SrLaAgSe3 (C2/m)

The starting structure is a calculated one from the Open Quantum Materials Database.

How was it computed?
We optimised the atoms and lattice with plane-wave r2SCAN in our DFT code, keeping the symmetry. We then ran the hybrid HSE06 (VASP) and the hybrid DD-RSH-CAM+SOC (our DFT code) on the result. For comparison we relaxed it with PBEsol (our DFT code).

Computing times, on virtual CPUs of a shared AMD EPYC server
Method | k-points | One run
r2SCAN (our DFT code) | 6×3×6 | 2.7 min on 1 CPU
PBEsol (our DFT code) | 6×3×6 | 89 s on 1 CPU
r2SCAN+D3(BJ) (our DFT code) | 6×3×6 | 84 s on 1 CPU
HSE06 (VASP) | 3×2×3 | not given
DD-RSH-CAM+SOC (our DFT code) | 3×2×3 | 4.4 min on 6 CPUs
One run is the wall time to compute the 12-atom cell from scratch, at fixed geometry with those k-points, plus any analysis of its bands, orbitals and charges, which differs between methods. One run of DD-RSH-CAM+SOC (our DFT code) leaves out the run for its permittivity.

DD-RSH-CAM is a range-separated dielectric-dependent hybrid on PBE, with full exact exchange at short range and a share 1/ε∞ at long range. Its range is here the published mean, and isn't fitted. By the cell's electronic permittivity in r2SCAN, 1/ε∞ is 15.1%.

Where are the atoms?
The crystal is monoclinic, C2/m (No. 12), with a = 18.823 Å, b = 4.255 Å, c = 8.712 Å, β = 104.1°. Its sites are Se 2a (0, 0, 0), 2d (0, 1/2, 1/2), 4i (0.1711, 0, 0.351), 4i (0.8223, 0, 0.162); Sr 4i (0.6275, 0, 0.070); Ag 4i (0.0279, 0, 0.711); La 4i (0.3359, 0, 0.408). Sr has 7 Se at 3.15 to 3.56 Å; La has 6 Se at 2.99 to 3.02 Å; Ag has 4 Se at 2.69 to 2.78 Å.

What does the calculation predict?
Property | Method and value
Band gap (eV) | r2SCAN gives 1.28, HSE06 gives 1.74, PBEsol gives 0.81, DD-RSH-CAM+SOC gives 2.00
Formation energy (eV/atom) | r2SCAN gives −1.784, PBEsol gives −1.526
Volume per atom (Å³) | r2SCAN gives 28.20, PBEsol gives 26.94
Mean static permittivity | r2SCAN gives 15.8
Bulk modulus (GPa) | PBEsol gives 49
Harmonic-mean electron mass (m_e) | r2SCAN gives 0.452, PBEsol gives 0.406

In r2SCAN the gap is nearly direct; the valence edge is mainly Se p and Ag d; the conduction edge is mainly La d.

What is known of its stability?
At 0 K, r2SCAN finds no imaginary vibration at the zone centre, though the machine-learned potential PET-OMAD-S finds a vibration that is very soft or unstable.